Relaxed structures: HgSe

In HgSe, a fraction x of the Se atoms was replaced by Te. Every composition used one cell of 12 atoms with 6 of these sites, and the atoms and the lattice relaxed.

HgSe (Cm), relaxed in r2SCAN (VASP):
{"group": "Cm", "cell": {"a": 7.581, "b": 4.38, "c": 11.035, "beta": 103.26}, "sites": [["Hg", "2a", 0, 0, 0.0002], ["Hg", "2a", 0.0553, 0.5, 0.6666], ["Hg", "2a", 0.2779, 0.5, 0.3332], ["Se", "2a", 0.1945, 0.5, 0.0834], ["Se", "2a", 0.4166, 0.5, 0.7498], ["Se", "2a", 0.4722, 0, 0.4163]]}

HgSe (Cm), relaxed in PBEsol (Quantum ESPRESSO):
{"group": "Cm", "cell": {"a": 7.514, "b": 4.344, "c": 10.932, "beta": 103.28}, "sites": [["Hg", "2a", 0.2226, 0, 0.6667], ["Hg", "2a", 0.4442, 0, 0.3333], ["Hg", "2a", 0.4999, 0.5, 0.9997], ["Se", "2a", 0.0283, 0.5, 0.5838], ["Se", "2a", 0.083, 0, 0.2503], ["Se", "2a", 0.3056, 0, 0.9166]]}

Hg3TeSe2 (Pm), relaxed in PBEsol (Quantum ESPRESSO):
{"group": "Pm", "cell": {"a": 7.664, "b": 4.435, "c": 11.181, "beta": 103.26}, "sites": [["Hg", "1a", 0.2173, 0, 0.6704], ["Hg", "1a", 0.4531, 0, 0.3206], ["Hg", "1a", 0.9964, 0, 0.9918], ["Hg", "1b", 0.4976, 0.5, 0.9944], ["Hg", "1b", 0.7331, 0.5, 0.6766], ["Hg", "1b", 0.9363, 0.5, 0.3474], ["Se", "1a", 0.3048, 0, 0.9167], ["Se", "1b", 0.0294, 0.5, 0.5916], ["Se", "1b", 0.5852, 0.5, 0.2426], ["Se", "1b", 0.8059, 0.5, 0.9185], ["Te", "1a", 0.0788, 0, 0.2501], ["Te", "1a", 0.529, 0, 0.5802]]}

Hg3Te2Se (Pm), relaxed in r2SCAN (VASP):
{"group": "Pm", "cell": {"a": 7.881, "b": 4.565, "c": 11.508, "beta": 103.34}, "sites": [["Hg", "1a", 0.2139, 0, 0.6603], ["Hg", "1a", 0.4449, 0, 0.3303], ["Hg", "1a", 0.9876, 0, 0.0019], ["Hg", "1b", 0.51, 0.5, 0.9861], ["Hg", "1b", 0.735, 0.5, 0.6735], ["Hg", "1b", 0.9428, 0.5, 0.3497], ["Se", "1b", 0.029, 0.5, 0.5887], ["Se", "1b", 0.8115, 0.5, 0.9152], ["Te", "1a", 0.0776, 0, 0.2549], ["Te", "1a", 0.2987, 0, 0.9126], ["Te", "1a", 0.5325, 0, 0.5849], ["Te", "1b", 0.5835, 0.5, 0.2428]]}

Hg3Te2Se (Pm), relaxed in PBEsol (Quantum ESPRESSO):
{"group": "Pm", "cell": {"a": 7.82, "b": 4.527, "c": 11.41, "beta": 103.35}, "sites": [["Hg", "1a", 0.2123, 0, 0.6603], ["Hg", "1a", 0.4443, 0, 0.3299], ["Hg", "1a", 0.9865, 0, 0.0003], ["Hg", "1b", 0.5116, 0.5, 0.9867], ["Hg", "1b", 0.7348, 0.5, 0.6734], ["Hg", "1b", 0.9447, 0.5, 0.3508], ["Se", "1b", 0.0288, 0.5, 0.5895], ["Se", "1b", 0.8116, 0.5, 0.9148], ["Te", "1a", 0.0771, 0, 0.2544], ["Te", "1a", 0.2993, 0, 0.9131], ["Te", "1a", 0.5313, 0, 0.5847], ["Te", "1b", 0.5848, 0.5, 0.2431]]}

Hg6Te5Se (Pm), relaxed in r2SCAN (VASP):
{"group": "Pm", "cell": {"a": 7.964, "b": 4.608, "c": 11.623, "beta": 103.26}, "sites": [["Hg", "1a", 0.2257, 0, 0.665], ["Hg", "1a", 0.4424, 0, 0.3317], ["Hg", "1a", 0.99, 0, 0.9943], ["Hg", "1b", 0.5093, 0.5, 0.9934], ["Hg", "1b", 0.7245, 0.5, 0.6807], ["Hg", "1b", 0.9426, 0.5, 0.3368], ["Se", "1b", 0.808, 0.5, 0.9186], ["Te", "1a", 0.0781, 0, 0.247], ["Te", "1a", 0.3052, 0, 0.9152], ["Te", "1a", 0.5336, 0, 0.5853], ["Te", "1b", 0.0259, 0.5, 0.5869], ["Te", "1b", 0.5816, 0.5, 0.2461]]}

Hg6Te5Se (Pm), relaxed in PBEsol (Quantum ESPRESSO):
{"group": "Pm", "cell": {"a": 7.904, "b": 4.572, "c": 11.528, "beta": 103.29}, "sites": [["Hg", "1a", 0.2251, 0, 0.6656], ["Hg", "1a", 0.4436, 0, 0.3321], ["Hg", "1a", 0.9883, 0, 0.9939], ["Hg", "1b", 0.5102, 0.5, 0.9927], ["Hg", "1b", 0.7246, 0.5, 0.6809], ["Hg", "1b", 0.943, 0.5, 0.3363], ["Se", "1b", 0.8081, 0.5, 0.9185], ["Te", "1a", 0.079, 0, 0.2471], ["Te", "1a", 0.3047, 0, 0.9158], ["Te", "1a", 0.5332, 0, 0.5855], ["Te", "1b", 0.0253, 0.5, 0.5868], ["Te", "1b", 0.5819, 0.5, 0.2458]]}

HgTe (Cm), relaxed in r2SCAN (VASP):
{"group": "Cm", "cell": {"a": 8.043, "b": 4.649, "c": 11.74, "beta": 103.23}, "sites": [["Hg", "2a", 0.2229, 0, 0.6673], ["Hg", "2a", 0.4443, 0, 0.3338], ["Hg", "2a", 0.4998, 0.5, 0.9999], ["Te", "2a", 0.0283, 0.5, 0.5836], ["Te", "2a", 0.0828, 0, 0.2498], ["Te", "2a", 0.3054, 0, 0.9162]]}

HgTe (Cm), relaxed in PBEsol (Quantum ESPRESSO):
{"group": "Cm", "cell": {"a": 7.98, "b": 4.616, "c": 11.643, "beta": 103.24}, "sites": [["Hg", "2a", 0.2229, 0, 0.6672], ["Hg", "2a", 0.4441, 0, 0.3337], ["Hg", "2a", 0.4999, 0.5, 0.9998], ["Te", "2a", 0.0284, 0.5, 0.5837], ["Te", "2a", 0.0827, 0, 0.2499], ["Te", "2a", 0.3055, 0, 0.9162]]}
